Relaxed structures: Na4MgSi2Se6

In Na4MgSi2Se6, one Si atom in 4 was replaced by P, In or Sb. All runs used one cell of 26 atoms, in which the atoms and the lattice relaxed.

Na4MgSi2Se6 (C2), relaxed in r2SCAN:
{"group": "C2", "cell": {"a": 7.659, "b": 11.861, "c": 7.05, "beta": 106.82}, "sites": [["Mg", "2b", 0, 0.8252, 0.5], ["Na", "2a", 0, 0.3119, 0], ["Na", "2a", 0, 0.6363, 0], ["Na", "2a", 0, 0.9994, 0], ["Na", "2b", 0, 0.4657, 0.5], ["Se", "4c", 0.2297, 0.9852, 0.7305], ["Se", "4c", 0.2308, 0.8035, 0.2553], ["Se", "4c", 0.2353, 0.659, 0.7152], ["Si", "4c", 0.1584, 0.1502, 0.5543]]}

P substituting for Si in Na4MgSi2Se6 (C2), 1 in 4, relaxed in r2SCAN:
26
Lattice="-7.573 -0.0272 0.0405 1.7277 -6.0099 6.7603 1.7694 5.9872 6.7292" pbc="T T T"
Na -7.551 -0.025 0.054
Se -2.244 -0.161 1.893
Si -2.038 1.786 3.068
Mg -1.039 -2.155 3.416
Na -4.842 -0.439 3.425
P 0.166 1.808 3.823
Se 0.311 -4.163 4.831
Se -3.408 1.911 4.869
Se 0.208 -0.401 4.981
Se 0.487 3.822 4.977
Se -3.303 -2.417 5.065
Na 1.708 -2.271 6.711
Na 1.691 1.633 6.659
Na -2 -4.396 6.763
Na -2.036 -0.04 6.761
Na -2.024 3.752 6.771
Se -0.777 -2.434 8.523
Se -4.61 3.56 8.483
Se -4.329 -0.217 8.551
Se -4.462 -4.066 8.694
Se -0.621 1.903 8.665
Si -4.157 1.732 9.756
Na 0.706 -0.392 10.051
Mg -3.056 -2.084 10.15
Si -1.97 1.76 10.501
Se -1.761 -0.2 11.688

P substituting for Si in Na4MgSi2Se6 (C2), 1 in 4, relaxed in PBEsol:
26
Lattice="-7.5485 -0.0321 0.0249 1.7318 -5.9605 6.7445 1.7816 5.9428 6.7159" pbc="T T T"
Se -2.222 -0.18 1.877
Si -2.016 1.769 3.056
Mg -1.04 -2.145 3.392
Na -4.81 -0.445 3.395
P 0.183 1.789 3.824
Se 0.299 -4.111 4.824
Se 0.207 -0.385 4.949
Se -3.403 1.902 4.852
Se 0.497 3.8 4.983
Se -3.279 -2.388 5.057
Na 1.718 -2.254 6.696
Na -2.016 -0.016 6.744
Na 1.707 1.618 6.655
Na -2 3.717 6.747
Na -5.794 -5.967 6.778
Na -1.994 -4.377 6.752
Se -4.578 3.543 8.44
Se -0.758 -2.407 8.484
Se -4.293 -0.238 8.524
Se -0.592 1.894 8.635
Se -4.422 -4.027 8.655
Si -4.124 1.718 9.72
Na 0.723 -0.396 10.027
Mg -3.026 -2.081 10.118
Si -1.941 1.746 10.476
Se -1.738 -0.218 11.655

In substituting for Si in Na4MgSi2Se6 (C2), 1 in 4, spin-polarized, relaxed in r2SCAN:
26
Lattice="-7.6971 -0.0203 0.027 1.7745 -6.0384 6.8381 1.8057 5.994 6.7907" pbc="T T T"
Se -2.328 -0.187 1.861
Si -2.407 1.78 2.968
Na -4.939 -0.494 3.438
Mg -0.991 -2.174 3.515
In 0.127 1.765 3.827
Se 0.368 -4.165 4.881
Se -3.578 1.905 4.876
Se -3.295 -2.411 5.048
Se 0.256 -0.417 5.153
Se 0.629 3.853 5.204
Na -2.042 -4.415 6.754
Na -5.842 -2.35 6.823
Na -2.076 -0.051 6.839
Na -2.015 3.745 6.786
Na -5.837 -6.019 6.878
Na 1.697 1.638 6.859
Se -4.297 -4.09 8.647
Se -0.817 -2.417 8.561
Se -4.393 -0.189 8.648
Se -4.663 3.578 8.592
Se -0.615 1.896 8.745
Si -4.183 1.754 9.865
Na 0.799 -0.451 10.241
Mg -3.221 -2.066 10.253
Si -1.966 1.755 10.57
Se -1.758 -0.217 11.735

In substituting for Si in Na4MgSi2Se6 (C2), 1 in 4, spin-polarized, relaxed in PBEsol:
26
Lattice="-7.6668 -0.0319 0.0119 1.7717 -5.9893 6.8066 1.8209 5.9527 6.7613" pbc="T T T"
Se -2.304 -0.218 1.845
Si -2.374 1.76 2.952
Na -4.922 -0.502 3.406
Mg -0.998 -2.151 3.475
In 0.128 1.765 3.816
Se 0.356 -4.119 4.863
Se -3.577 1.903 4.851
Se -3.278 -2.385 5.036
Se 0.25 -0.431 5.127
Se 0.652 3.837 5.207
Na -2.018 -4.406 6.711
Na -1.998 3.712 6.749
Na -5.803 -5.951 6.843
Na -5.81 -2.347 6.785
Na -2.059 -0.017 6.798
Na 1.713 1.601 6.817
Se -0.815 -2.392 8.496
Se -4.63 3.552 8.515
Se -4.244 -4.055 8.602
Se -4.35 -0.213 8.596
Se -0.578 1.897 8.695
Si -4.147 1.737 9.802
Mg -3.177 -2.066 10.201
Na 0.818 -0.458 10.189
Si -1.934 1.744 10.519
Se -1.733 -0.235 11.676

Sb substituting for Si in Na4MgSi2Se6 (C2), 1 in 4, relaxed in r2SCAN:
26
Lattice="-7.6824 -0.0587 0.0032 1.7628 -6.0827 6.8168 1.8523 6.0563 6.7696" pbc="T T T"
Na -7.594 -0.008 0.073
Se -2.316 -0.182 1.879
Si -2.24 1.785 3.029
Mg -1.066 -2.241 3.415
Na -4.893 -0.536 3.424
Sb 0.185 1.8 3.976
Se 0.346 -4.24 4.858
Se -3.538 1.933 4.88
Se -3.328 -2.494 5.038
Se 0.249 -0.66 5.09
Se 0.607 4.154 5.098
Na -1.988 -4.469 6.741
Na -5.866 -2.44 6.815
Na -2.052 -0.078 6.767
Na 1.78 1.688 6.786
Na -2.01 3.814 6.762
Se -4.62 3.558 8.526
Se -0.803 -2.479 8.552
Se -4.335 -0.213 8.565
Se -4.334 -4.14 8.657
Se -0.594 1.917 8.672
Si -4.143 1.725 9.791
Na 0.763 -0.398 10.072
Mg -3.097 -2.06 10.198
Si -1.94 1.755 10.518
Se -1.71 -0.201 11.695

Sb substituting for Si in Na4MgSi2Se6 (C2), 1 in 4, relaxed in PBEsol:
26
Lattice="-7.663 -0.0662 -0.022 1.7742 -6.0161 6.789 1.8761 6.0013 6.7489" pbc="T T T"
Na -7.558 0.006 0.074
Se -2.291 -0.204 1.861
Si -2.22 1.768 3.009
Mg -1.069 -2.222 3.374
Na -4.866 -0.54 3.388
Sb 0.186 1.794 4.003
Se 0.348 -4.191 4.846
Se -3.526 1.927 4.862
Se -3.306 -2.462 5.022
Se 0.27 -0.687 5.052
Se 0.617 4.179 5.078
Na -1.97 -4.448 6.701
Na -2.016 -0.054 6.716
Na -1.974 3.777 6.719
Na -5.824 -2.427 6.785
Na 1.807 1.668 6.766
Se -0.784 -2.445 8.481
Se -4.283 -0.229 8.502
Se -4.578 3.535 8.453
Se -4.278 -4.092 8.639
Se -0.555 1.912 8.619
Si -4.098 1.708 9.726
Na 0.779 -0.394 9.999
Mg -3.067 -2.051 10.149
Si -1.901 1.741 10.47
Se -1.677 -0.22 11.639
